Relaxed structures: TiPt8

In TiPt8, every Ti atom was replaced by Sc, Zr, Hf or Ta. Each began in the structure of TiPt8, and the atoms and the lattice relaxed within its symmetry.

TiPt8 (I4/mmm), relaxed in optB88-vdW (VASP):
{"group": "I4/mmm", "cell": {"a": 8.426, "c": 3.946}, "sites": [["Pt", "8h", 0.1617, 0.1617, 0.5], ["Pt", "8i", 0, 0.3288, 0], ["Ti", "2a", 0, 0, 0]]}

ScPt8 (I4/mmm), relaxed in PBEsol (our DFT code):
{"group": "I4/mmm", "cell": {"a": 8.341, "c": 3.932}, "sites": [["Pt", "8h", 0.1649, 0.1649, 0.5], ["Pt", "8i", 0, 0.3313, 0], ["Sc", "2a", 0, 0, 0]]}

ScPt8 (I4/mmm), relaxed in r2SCAN-L (VASP):
{"group": "I4/mmm", "cell": {"a": 8.463, "c": 3.988}, "sites": [["Pt", "8h", 0.1647, 0.1647, 0.5], ["Pt", "8i", 0, 0.331, 0], ["Sc", "2a", 0, 0, 0]]}

ScPt8 (I4/mmm), relaxed in r2SCAN+SOC (our DFT code):
{"group": "I4/mmm", "cell": {"a": 8.396, "c": 3.951}, "sites": [["Pt", "8h", 0.165, 0.165, 0.5], ["Pt", "8i", 0, 0.3313, 0], ["Sc", "2a", 0, 0, 0]]}

ScPt8 (I4/mmm), relaxed in HISS (our DFT code):
{"group": "I4/mmm", "cell": {"a": 8.344, "c": 3.935}, "sites": [["Pt", "8h", 0.1644, 0.1644, 0.5], ["Pt", "8i", 0, 0.3314, 0], ["Sc", "2a", 0, 0, 0]]}

HfPt8 (I4/mmm), relaxed in r2SCAN+SOC (our DFT code):
{"group": "I4/mmm", "cell": {"a": 8.43, "c": 3.957}, "sites": [["Hf", "2a", 0, 0, 0], ["Pt", "8h", 0.1647, 0.1647, 0.5], ["Pt", "8i", 0, 0.3317, 0]]}

HfPt8 (I4/mmm), relaxed in HISS (our DFT code):
{"group": "I4/mmm", "cell": {"a": 8.39, "c": 3.935}, "sites": [["Hf", "2a", 0, 0, 0], ["Pt", "8h", 0.1645, 0.1645, 0.5], ["Pt", "8i", 0, 0.3319, 0]]}

TaPt8 (I4/mmm), relaxed in optB88-vdW (VASP):
{"group": "I4/mmm", "cell": {"a": 8.48, "c": 3.967}, "sites": [["Pt", "8h", 0.1621, 0.1621, 0.5], ["Pt", "8i", 0, 0.3296, 0], ["Ta", "2a", 0, 0, 0]]}

TaPt8 (I4/mmm), relaxed in r2SCAN-L (VASP):
{"group": "I4/mmm", "cell": {"a": 8.47, "c": 3.961}, "sites": [["Pt", "8h", 0.162, 0.162, 0.5], ["Pt", "8i", 0, 0.3295, 0], ["Ta", "2a", 0, 0, 0]]}

TaPt8 (I4/mmm), relaxed in r2SCAN+SOC (our DFT code):
{"group": "I4/mmm", "cell": {"a": 8.4, "c": 3.929}, "sites": [["Pt", "8h", 0.1622, 0.1622, 0.5], ["Pt", "8i", 0, 0.3298, 0], ["Ta", "2a", 0, 0, 0]]}

TaPt8 (I4/mmm), relaxed in HISS (our DFT code):
{"group": "I4/mmm", "cell": {"a": 8.376, "c": 3.883}, "sites": [["Pt", "8h", 0.1619, 0.1619, 0.5], ["Pt", "8i", 0, 0.3298, 0], ["Ta", "2a", 0, 0, 0]]}
